Relaxed structures: PtSi

In PtSi, one Si atom in 16 was replaced by Ga or As. All runs used one cell of 32 atoms, in which the atoms and the lattice relaxed.

Ga substituting for Si in PtSi (Pnma), 1 in 16, relaxed in PBEsol (VASP):
32
Lattice="-5.5691 0 -5.9329 5.5807 0 -5.9438 5.5749 -7.215 -0.0055" pbc="T T T"
Pt 0.007 -0.894 -10.743
Pt 2.821 -4.512 -10.064
Si 6.597 -6.313 -9.428
Si 0.993 -2.698 -9.394
Si 4.584 -4.526 -8.401
Si -0.991 -0.885 -8.395
Pt 2.759 -6.313 -7.81
Pt 8.378 -6.313 -7.779
Pt 2.783 -2.739 -7.748
Pt 5.619 -6.313 -7.128
Pt -0.005 -2.71 -7.084
Pt 5.57 -2.701 -7.09
Si 7.381 -4.502 -6.454
Si 1.809 -4.536 -6.421
Si -3.766 -0.875 -6.416
Si 1.806 -0.909 -6.448
Si 9.364 -6.313 -5.455
Ga 3.797 -6.313 -5.405
Si -1.786 -2.693 -5.436
Si 3.789 -2.718 -5.441
Pt 0.001 -4.517 -4.804
Pt 5.614 -4.477 -4.801
Pt 0.039 -0.934 -4.795
Pt 2.76 -4.435 -4.07
Pt -2.815 -0.976 -4.064
Pt 2.815 -0.899 -4.126
Si 6.557 -6.313 -3.502
Si 0.987 -2.713 -3.456
Si 4.581 -4.503 -2.494
Si -0.994 -0.908 -2.489
Pt 2.777 -2.673 -1.81
Pt 5.556 -6.313 -1.165

As substituting for Si in PtSi (Pnma), 1 in 16, relaxed in PBEsol (VASP):
32
Lattice="-5.5898 0 -5.9186 5.5986 0 -5.927 5.5942 -7.2635 -0.0042" pbc="T T T"
Pt 0.008 -0.897 -10.706
Pt 2.833 -4.551 -10.028
Si 6.608 -6.356 -9.396
Si 1.014 -2.709 -9.379
Si 4.604 -4.547 -8.382
Si -0.99 -0.901 -8.378
Pt 2.742 -6.356 -7.782
Pt 8.395 -6.356 -7.76
Pt 2.799 -2.758 -7.724
Pt 5.629 -6.356 -7.112
Pt -0.003 -2.731 -7.07
Pt 5.591 -2.716 -7.074
Si 1.77 -4.536 -6.434
Si 7.426 -4.528 -6.435
Si -3.825 -0.912 -6.429
Si 1.832 -0.92 -6.431
As 3.793 -6.356 -5.41
Si 9.39 -6.356 -5.434
Si -1.789 -2.728 -5.412
Si 3.805 -2.72 -5.417
Pt 0.003 -4.551 -4.784
Pt 5.645 -4.487 -4.782
Pt 0.05 -0.961 -4.778
Pt 2.768 -4.446 -4.056
Pt -2.826 -1.001 -4.051
Pt 2.829 -0.897 -4.106
Si 6.576 -6.356 -3.495
Si 1.009 -2.739 -3.456
Si 4.597 -4.535 -2.472
Si -0.997 -0.912 -2.468
Pt 2.795 -2.69 -1.802
Pt 5.567 -6.356 -1.153
